Relaxed structures: YSc2In3N6

Biaxial strain was applied to YSc2In3N6 in the (001) plane. Positive strain is tensile. Indices refer to the conventional cell of the ordered crystal (Cm). The atoms and the rest of the lattice relaxed, so that the only stress is the imposed one.

YSc2In3N6 (Cm), -2.4% biaxial strain in the (001) plane, relaxed in PBE:
{"group": "Cm", "cell": {"a": 16.612, "b": 3.248, "c": 5.854, "beta": 108.06}, "sites": [["In", "2a", 0.1654, 0, 0.8358], ["In", "2a", 0.1685, 0.5, 0.3321], ["In", "2a", 0.3361, 0, 0.6744], ["N", "2a", 0.0786, 0.5, 0.9182], ["N", "2a", 0.0838, 0, 0.4002], ["N", "2a", 0.2504, 0.5, 0.7565], ["N", "2a", 0.2533, 0, 0.2415], ["N", "2a", 0.416, 0.5, 0.5891], ["N", "2a", 0.4172, 0, 0.0902], ["Sc", "2a", 0, 0, 0.0036], ["Sc", "2a", 0.3303, 0.5, 0.1582], ["Y", "2a", 0.0003, 0.5, 0.5002]]}

YSc2In3N6 (Cm), -1.2% biaxial strain in the (001) plane, relaxed in PBE:
{"group": "Cm", "cell": {"a": 16.816, "b": 3.288, "c": 5.804, "beta": 108.7}, "sites": [["In", "2a", 0.1655, 0, 0.8343], ["In", "2a", 0.1682, 0.5, 0.3321], ["In", "2a", 0.3362, 0, 0.6731], ["N", "2a", 0.0788, 0.5, 0.9213], ["N", "2a", 0.0838, 0, 0.4034], ["N", "2a", 0.2502, 0.5, 0.7548], ["N", "2a", 0.2535, 0, 0.2419], ["N", "2a", 0.4163, 0.5, 0.5877], ["N", "2a", 0.417, 0, 0.0887], ["Sc", "2a", 0.3303, 0.5, 0.1591], ["Sc", "2a", 0.4999, 0.5, 0.003], ["Y", "2a", 0.0003, 0.5, 0.5005]]}

YSc2In3N6 (Cm), +1.2% biaxial strain in the (001) plane, relaxed in PBE:
{"group": "Cm", "cell": {"a": 17.079, "b": 3.368, "c": 5.725, "beta": 108.81}, "sites": [["In", "2a", 0.1636, 0.5, 0.9979], ["In", "2a", 0.3324, 0, 0.9978], ["In", "2a", 0.3341, 0.5, 0.5011], ["N", "2a", 0.0831, 0, 0.7504], ["N", "2a", 0.0835, 0.5, 0.2519], ["N", "2a", 0.2457, 0.5, 0.7335], ["N", "2a", 0.2504, 0, 0.252], ["N", "2a", 0.4169, 0.5, 0.2424], ["N", "2a", 0.4208, 0, 0.7693], ["Sc", "2a", 0.0001, 0, 0.0033], ["Sc", "2a", 0.1696, 0, 0.4995], ["Y", "2a", 0.4997, 0, 0.5009]]}

YSc2In3N6 (Cm), +2.4% biaxial strain in the (001) plane, relaxed in PBE:
{"group": "Cm", "cell": {"a": 17.067, "b": 3.408, "c": 5.696, "beta": 107.55}, "sites": [["In", "2a", 0.1635, 0.5, 0.9961], ["In", "2a", 0.3327, 0, 0.9992], ["In", "2a", 0.3338, 0.5, 0.5001], ["N", "2a", 0.0827, 0, 0.7478], ["N", "2a", 0.0836, 0.5, 0.25], ["N", "2a", 0.245, 0.5, 0.7321], ["N", "2a", 0.2509, 0, 0.2513], ["N", "2a", 0.4175, 0.5, 0.246], ["N", "2a", 0.4207, 0, 0.7723], ["Sc", "2a", 0, 0, 0.0037], ["Sc", "2a", 0.1696, 0, 0.4998], ["Y", "2a", 0.4998, 0, 0.5016]]}

YSc2In3N6 (Cm), +2.4% biaxial strain in the (001) plane, other dimensions held, relaxed in PBE:
{"group": "Cm", "cell": {"a": 17.337, "b": 3.408, "c": 5.777, "beta": 108.98}, "sites": [["In", "2a", 0.1632, 0.5, 0.9979], ["In", "2a", 0.3326, 0, 0.9981], ["In", "2a", 0.334, 0.5, 0.5005], ["N", "2a", 0.0829, 0, 0.7505], ["N", "2a", 0.0834, 0.5, 0.2522], ["N", "2a", 0.2456, 0.5, 0.7328], ["N", "2a", 0.2505, 0, 0.2521], ["N", "2a", 0.4172, 0.5, 0.2427], ["N", "2a", 0.421, 0, 0.7693], ["Sc", "2a", 0.1699, 0, 0.4999], ["Sc", "2a", 0.4998, 0.5, 0.0031], ["Y", "2a", 0.5, 0, 0.501]]}
